Relaxed structures: MnAg2AuS4

Biaxial strain was applied to MnAg2AuS4 in the (001) plane. Positive strain is tensile. Indices refer to the conventional cell of the ordered crystal (I-42m). The atoms and the rest of the lattice relaxed, so that the only stress is the imposed one.

MnAg2AuS4 (I-42m), spin-polarized, relaxed in r2SCAN:
{"group": "I-42m", "cell": {"a": 5.659, "c": 10.782}, "sites": [["Ag", "4d", 0, 0.5, 0.25], ["Au", "2a", 0, 0, 0], ["Mn", "2b", 0, 0, 0.5], ["S", "8i", 0.2317, 0.2317, 0.61]]}

MnAg2AuS4 (I-42m), spin-polarized, relaxed in r2SCAN+rVV10:
{"group": "I-42m", "cell": {"a": 5.649, "c": 10.635}, "sites": [["Ag", "4d", 0, 0.5, 0.25], ["Au", "2a", 0, 0, 0], ["Mn", "2b", 0, 0, 0.5], ["S", "8i", 0.2317, 0.2317, 0.6103]]}

MnAg2AuS4 (I-42m), -0.5% biaxial strain in the (001) plane, spin-polarized, relaxed in r2SCAN:
{"group": "I-42m", "cell": {"a": 5.63, "c": 10.879}, "sites": [["Ag", "4d", 0, 0.5, 0.25], ["Au", "2a", 0, 0, 0], ["Mn", "2b", 0, 0, 0.5], ["S", "8i", 0.2316, 0.2316, 0.6103]]}

MnAg2AuS4 (I-42m), -0.5% biaxial strain in the (001) plane, spin-polarized, relaxed in PBEsol:
{"group": "I-42m", "cell": {"a": 5.532, "c": 10.674}, "sites": [["Ag", "4d", 0, 0.5, 0.25], ["Au", "2a", 0, 0, 0], ["Mn", "2b", 0, 0, 0.5], ["S", "8i", 0.2262, 0.2262, 0.6105]]}

MnAg2AuS4 (I-42m), -0.5% biaxial strain in the (001) plane, spin-polarized, relaxed in r2SCAN+rVV10:
{"group": "I-42m", "cell": {"a": 5.62, "c": 10.738}, "sites": [["Ag", "4d", 0, 0.5, 0.25], ["Au", "2a", 0, 0, 0], ["Mn", "2b", 0, 0, 0.5], ["S", "8i", 0.2316, 0.2316, 0.6106]]}

MnAg2AuS4 (I-42m), -0.5% biaxial strain in the (001) plane, spin-polarized, relaxed in HSE06:
{"group": "I-42m", "cell": {"a": 5.805, "c": 10.558}, "sites": [["Ag", "4d", 0, 0.5, 0.25], ["Au", "2a", 0, 0, 0], ["Mn", "2b", 0, 0, 0.5], ["S", "8i", 0.2396, 0.2396, 0.6089]]}

MnAg2AuS4 (I-42m), +0.5% biaxial strain in the (001) plane, spin-polarized, relaxed in r2SCAN:
{"group": "I-42m", "cell": {"a": 5.687, "c": 10.68}, "sites": [["Ag", "4d", 0, 0.5, 0.25], ["Au", "2a", 0, 0, 0], ["Mn", "2b", 0, 0, 0.5], ["S", "8i", 0.2318, 0.2318, 0.6096]]}

MnAg2AuS4 (I-42m), +0.5% biaxial strain in the (001) plane, spin-polarized, relaxed in PBEsol:
{"group": "I-42m", "cell": {"a": 5.587, "c": 10.485}, "sites": [["Ag", "4d", 0, 0.5, 0.25], ["Au", "2a", 0, 0, 0], ["Mn", "2b", 0, 0, 0.5], ["S", "8i", 0.2265, 0.2265, 0.6101]]}

MnAg2AuS4 (I-42m), +0.5% biaxial strain in the (001) plane, spin-polarized, relaxed in r2SCAN+rVV10:
{"group": "I-42m", "cell": {"a": 5.677, "c": 10.531}, "sites": [["Ag", "4d", 0, 0.5, 0.25], ["Au", "2a", 0, 0, 0], ["Mn", "2b", 0, 0, 0.5], ["S", "8i", 0.2318, 0.2318, 0.6099]]}

MnAg2AuS4 (I-42m), +0.5% biaxial strain in the (001) plane, spin-polarized, relaxed in HSE06:
{"group": "I-42m", "cell": {"a": 5.863, "c": 10.344}, "sites": [["Ag", "4d", 0, 0.5, 0.25], ["Au", "2a", 0, 0, 0], ["Mn", "2b", 0, 0, 0.5], ["S", "8i", 0.2396, 0.2396, 0.6077]]}

MnAg2AuS4 (I-42m), +1% biaxial strain in the (001) plane, spin-polarized, relaxed in r2SCAN:
{"group": "I-42m", "cell": {"a": 5.715, "c": 10.577}, "sites": [["Ag", "4d", 0, 0.5, 0.25], ["Au", "2a", 0, 0, 0], ["Mn", "2b", 0, 0, 0.5], ["S", "8i", 0.2319, 0.2319, 0.6092]]}

MnAg2AuS4 (I-42m), +1% biaxial strain in the (001) plane, spin-polarized, relaxed in PBEsol:
{"group": "I-42m", "cell": {"a": 5.615, "c": 10.391}, "sites": [["Ag", "4d", 0, 0.5, 0.25], ["Au", "2a", 0, 0, 0], ["Mn", "2b", 0, 0, 0.5], ["S", "8i", 0.2266, 0.2266, 0.6099]]}

MnAg2AuS4 (I-42m), +1% biaxial strain in the (001) plane, spin-polarized, relaxed in r2SCAN+rVV10:
{"group": "I-42m", "cell": {"a": 5.705, "c": 10.426}, "sites": [["Ag", "4d", 0, 0.5, 0.25], ["Au", "2a", 0, 0, 0], ["Mn", "2b", 0, 0, 0.5], ["S", "8i", 0.2319, 0.2319, 0.6095]]}

MnAg2AuS4 (I-42m), +1% biaxial strain in the (001) plane, spin-polarized, relaxed in HSE06:
{"group": "I-42m", "cell": {"a": 5.893, "c": 10.217}, "sites": [["Ag", "4d", 0, 0.5, 0.25], ["Au", "2a", 0, 0, 0], ["Mn", "2b", 0, 0, 0.5], ["S", "8i", 0.2395, 0.2395, 0.6067]]}

MnAg2AuS4 (I-42m), +1% biaxial strain in the (001) plane, other dimensions held, spin-polarized, relaxed in r2SCAN:
{"group": "I-42m", "cell": {"a": 5.715, "c": 10.782}, "sites": [["Ag", "4d", 0, 0.5, 0.25], ["Au", "2a", 0, 0, 0], ["Mn", "2b", 0, 0, 0.5], ["S", "8i", 0.2321, 0.2321, 0.6093]]}

MnAg2AuS4 (I-42m), +1% biaxial strain in the (001) plane, other dimensions held, spin-polarized, relaxed in PBEsol:
{"group": "I-42m", "cell": {"a": 5.615, "c": 10.579}, "sites": [["Ag", "4d", 0, 0.5, 0.25], ["Au", "2a", 0, 0, 0], ["Mn", "2b", 0, 0, 0.5], ["S", "8i", 0.2264, 0.2264, 0.6097]]}

MnAg2AuS4 (I-42m), +1% biaxial strain in the (001) plane, other dimensions held, spin-polarized, relaxed in r2SCAN+rVV10:
{"group": "I-42m", "cell": {"a": 5.705, "c": 10.635}, "sites": [["Ag", "4d", 0, 0.5, 0.25], ["Au", "2a", 0, 0, 0], ["Mn", "2b", 0, 0, 0.5], ["S", "8i", 0.2322, 0.2322, 0.6096]]}

MnAg2AuS4 (I-42m), +1% biaxial strain in the (001) plane, other dimensions held, spin-polarized, relaxed in HSE06:
{"group": "I-42m", "cell": {"a": 5.893, "c": 10.442}, "sites": [["Ag", "4d", 0, 0.5, 0.25], ["Au", "2a", 0, 0, 0], ["Mn", "2b", 0, 0, 0.5], ["S", "8i", 0.2401, 0.2401, 0.6075]]}
